Relaxed structures: RhNi5Cu6

Films of RhNi5Cu6 with (001) faces were cut to different thicknesses. Each has the bulk's composition, and bare surfaces. Indices refer to the conventional cell of the ordered crystal (P2/m). On the tetragonal axes of the simpler crystal in which Ni and Rh aren't told apart, (001) is of the type {101}. The in-plane lattice was held at the bulk's, and all atoms relaxed.

The (001) surface of RhNi5Cu6 (P2/m), 6.1 Å film, spin-polarized, relaxed in PBEsol:
12
Lattice="4.3675 0 0 0 4.9818 0 0 0 17.1509" pbc="T T F"
Cu 3.655 1.232 6.49
Cu 3.655 3.75 6.49
Ni 1.464 0 6.575
Ni 1.485 2.491 6.552
Ni 0.121 0 8.575
Cu 2.305 1.216 8.575
Rh 0.121 2.491 8.575
Cu 2.305 3.765 8.575
Ni 3.145 0 10.575
Ni 3.124 2.491 10.599
Cu 0.954 1.232 10.661
Cu 0.954 3.75 10.661

The (001) surface of RhNi5Cu6 (P2/m), 6.1 Å film, spin-polarized, relaxed in r2SCAN (doubtful):
12
Lattice="4.3732 0 0 0 5.0248 0 0 0 17.1509" pbc="T T F"
Cu 3.683 1.241 6.489
Ni 1.512 2.512 6.542
Cu 3.683 3.784 6.489
Ni 1.49 0 6.558
Ni 0.121 0 8.575
Cu 2.308 1.224 8.575
Rh 0.121 2.512 8.575
Cu 2.308 3.801 8.575
Ni 3.125 0 10.593
Ni 3.103 2.512 10.609
Cu 0.932 1.241 10.662
Cu 0.932 3.784 10.662

The (001) surface of RhNi5Cu6 (P2/m), 12.3 Å film, spin-polarized, relaxed in PBEsol:
24
Lattice="4.3675 0 0 0 4.9818 0 0 0 23.285" pbc="T T F"
Cu 3.673 1.229 6.491
Ni 1.51 2.491 6.549
Cu 3.673 3.753 6.491
Ni 1.483 0 6.593
Ni 0.129 0 8.586
Cu 2.321 1.22 8.588
Rh 0.14 2.491 8.554
Cu 2.321 3.762 8.588
Ni 3.087 0 10.626
Ni 3.069 2.491 10.629
Cu 0.909 1.236 10.651
Cu 0.909 3.746 10.651
Cu 3.821 1.236 12.634
Cu 3.821 3.746 12.634
Ni 1.643 0 12.659
Ni 1.661 2.491 12.657
Ni 0.234 0 14.699
Cu 2.408 1.22 14.697
Rh 0.223 2.491 14.732
Cu 2.408 3.762 14.697
Ni 3.247 0 16.692
Ni 3.22 2.491 16.736
Cu 1.057 1.229 16.794
Cu 1.057 3.753 16.794

The (001) surface of RhNi5Cu6 (P2/m), 12.3 Å film, spin-polarized, relaxed in r2SCAN (doubtful):
24
Lattice="4.3732 0 0 0 5.0248 0 0 0 23.285" pbc="T T F"
Cu 3.74 1.236 6.475
Ni 1.577 2.512 6.515
Cu 3.74 3.788 6.475
Ni 1.543 0 6.558
Rh 0.179 2.512 8.536
Ni 0.178 0 8.565
Cu 2.369 1.227 8.578
Cu 2.369 3.797 8.578
Ni 3.106 0 10.626
Cu 0.923 1.247 10.645
Ni 3.087 2.512 10.629
Cu 0.923 3.778 10.645
Cu 3.813 1.247 12.64
Cu 3.813 3.778 12.64
Ni 1.631 0 12.659
Ni 1.65 2.512 12.656
Ni 0.185 0 14.72
Cu 2.367 1.227 14.707
Rh 0.184 2.512 14.749
Cu 2.367 3.797 14.707
Ni 3.193 0 16.727
Cu 0.996 1.236 16.81
Ni 3.159 2.512 16.77
Cu 0.996 3.788 16.81

The (001) surface of RhNi5Cu6 (P2/m), 18.4 Å film, spin-polarized, relaxed in PBEsol:
36
Lattice="4.3675 0 0 0 4.9818 0 0 0 29.4192" pbc="T T F"
Cu 3.688 1.229 6.491
Ni 1.524 2.491 6.549
Cu 3.688 3.752 6.491
Ni 1.497 0 6.588
Ni 0.143 0 8.58
Cu 2.334 1.22 8.585
Rh 0.151 2.491 8.558
Cu 2.334 3.762 8.585
Ni 3.102 0 10.62
Ni 3.084 2.491 10.627
Cu 0.924 1.235 10.651
Cu 0.924 3.747 10.651
Cu 3.835 1.233 12.633
Cu 3.835 3.749 12.633
Ni 1.659 0 12.664
Ni 1.682 2.491 12.653
Ni 0.242 0 14.71
Cu 2.425 1.22 14.71
Rh 0.242 2.491 14.71
Cu 2.425 3.762 14.71
Ni 3.191 0 16.755
Cu 1.016 1.233 16.786
Ni 3.169 2.491 16.767
Cu 1.016 3.749 16.786
Ni 1.749 0 18.799
Cu 3.926 1.235 18.768
Ni 1.767 2.491 18.792
Cu 3.926 3.747 18.768
Ni 0.34 0 20.839
Cu 2.516 1.22 20.834
Cu 2.516 3.762 20.834
Rh 0.332 2.491 20.861
Ni 3.354 0 22.831
Cu 1.163 1.229 22.928
Ni 3.327 2.491 22.87
Cu 1.163 3.752 22.928

The (001) surface of RhNi5Cu6 (P2/m), 18.4 Å film, spin-polarized, relaxed in r2SCAN (doubtful):
36
Lattice="4.3732 0 0 0 5.0248 0 0 0 29.4192" pbc="T T F"
Ni 1.564 0 6.546
Cu 3.761 1.236 6.463
Ni 1.598 2.512 6.504
Cu 3.761 3.789 6.463
Rh 0.199 2.512 8.524
Ni 0.198 0 8.555
Cu 2.389 1.227 8.568
Cu 2.389 3.798 8.568
Ni 3.128 0 10.612
Cu 0.948 1.246 10.634
Ni 3.111 2.512 10.619
Cu 0.948 3.778 10.634
Cu 3.848 1.243 12.626
Ni 1.692 2.512 12.645
Cu 3.848 3.782 12.626
Ni 1.669 0 12.654
Ni 0.242 0 14.71
Cu 2.429 1.227 14.71
Rh 0.242 2.512 14.71
Cu 2.429 3.798 14.71
Ni 3.188 0 16.765
Cu 1.009 1.243 16.793
Ni 3.166 2.512 16.774
Cu 1.009 3.782 16.793
Ni 1.729 0 18.807
Cu 3.91 1.246 18.785
Ni 1.746 2.512 18.8
Cu 3.91 3.778 18.785
Ni 0.286 0 20.865
Cu 2.468 1.227 20.852
Rh 0.285 2.512 20.896
Cu 2.468 3.798 20.852
Ni 3.293 0 22.873
Ni 3.259 2.512 22.916
Cu 1.096 1.236 22.956
Cu 1.096 3.789 22.956
